Relaxed structures: LiBSe2

Hydrostatic pressure was applied to LiBSe2. The atoms and the lattice relaxed at each pressure.

LiBSe2 (Cm), at 5 GPa, relaxed in PBEsol (GPAW):
{"group": "Cm", "cell": {"a": 7.149, "b": 3.249, "c": 6.011, "beta": 107.63}, "sites": [["B", "2a", 0.1667, 0, 0.0295], ["Li", "2a", 0.4372, 0, 0.5112], ["Se", "2a", 0.1488, 0.5, 0.2135], ["Se", "2a", 0.1844, 0, 0.7248]]}

LiBSe2 (Cm), at 10 GPa, relaxed in PBEsol (GPAW):
{"group": "Cm", "cell": {"a": 6.859, "b": 3.193, "c": 5.917, "beta": 108.8}, "sites": [["B", "2a", 0.1678, 0, 0.0325], ["Li", "2a", 0.4351, 0, 0.5042], ["Se", "2a", 0.1449, 0.5, 0.2164], ["Se", "2a", 0.1892, 0, 0.7259]]}

LiBSe2 (Cm), at 15 GPa, relaxed in PBEsol (GPAW):
{"group": "Cm", "cell": {"a": 6.673, "b": 3.141, "c": 5.846, "beta": 109.61}, "sites": [["B", "2a", 0.1696, 0, 0.035], ["Li", "2a", 0.4333, 0, 0.4995], ["Se", "2a", 0.1411, 0.5, 0.218], ["Se", "2a", 0.193, 0, 0.7264]]}

LiBSe2 (Cm), at 20 GPa, relaxed in PBEsol (GPAW):
{"group": "Cm", "cell": {"a": 6.498, "b": 3.111, "c": 5.792, "beta": 110.0}, "sites": [["B", "2a", 0.1721, 0, 0.0367], ["Li", "2a", 0.4318, 0, 0.4974], ["Se", "2a", 0.1396, 0.5, 0.2194], ["Se", "2a", 0.1935, 0, 0.7255]]}
